Trigonal Ge2CdS2Te from first principles

This crystal was modelled from Pb2SnS2Te (P3m1; itself made from PbS by substitution) by replacing Pb by Ge, then replacing Sn by Cd.

How was it computed?
The geometry is from PBEsol (420 eV cutoff) under symmetry constraints. Values from the machine-learned potential PET-OMAD-S and r2SCAN follow a separate relaxation.

Computing times, on virtual CPUs of a shared AMD EPYC server
Method | k-points | One run
PBEsol | 11×11×4 | 51 s on 1 CPU
r2SCAN | 11×11×4 | 46 s on 1 CPU
HSE06 | 10×10×4 | 80 s on 8 CPUs
HSEsol+SOC | 10×10×4 | 4.9 min on 16 CPUs
PET-OMAD-S | n/a | under 1 s on 1 CPU
One run is the wall time to compute the 6-atom cell from scratch, at fixed geometry with those k-points, plus any analysis of its bands, orbitals and charges, which differs between methods.

A machine-learned potential finds that this structure, once disturbed, distorts and gains at least 21 meV per atom. Spin-orbit coupling is left out of the properties listed below, though the crystal holds Te. The formation energy's elemental references include the S8 molecule.

Where are the atoms?
The crystal is trigonal (P3m1). Its primitive cell in fractional coordinates:
a, b, c = 3.959, 3.959, 9.579 Å; α, β, γ = 90°, 90°, 120°
S 0.3333 0.6667 0.8522
S 0.6667 0.3333 0.1621
Cd 0.3333 0.6667 0.2976
Te 0 0 0.5104
Ge 0 0 0.9903
Ge 0.6667 0.3333 0.6874

What does the calculation predict?
Band gap (eV): PBEsol gives 0.00, r2SCAN gives 0.37
Formation energy (eV/atom): PBEsol gives −0.260, PET-OMAD-S gives −0.266, r2SCAN gives −0.239
Volume per atom (Å³): PBEsol gives 21.67, PET-OMAD-S gives 21.60, r2SCAN gives 23.34
Harmonic-mean electron mass (m_e): r2SCAN gives 0.236
Harmonic-mean hole mass (m_e): r2SCAN gives 0.35
Highest TO phonon at Γ (cm⁻¹): PBEsol gives 232, PET-OMAD-S gives 229, r2SCAN gives 239

It has no band gap in PBEsol.

What is known of its stability?
At 0 K, PBEsol finds almost no stiffness against one strain.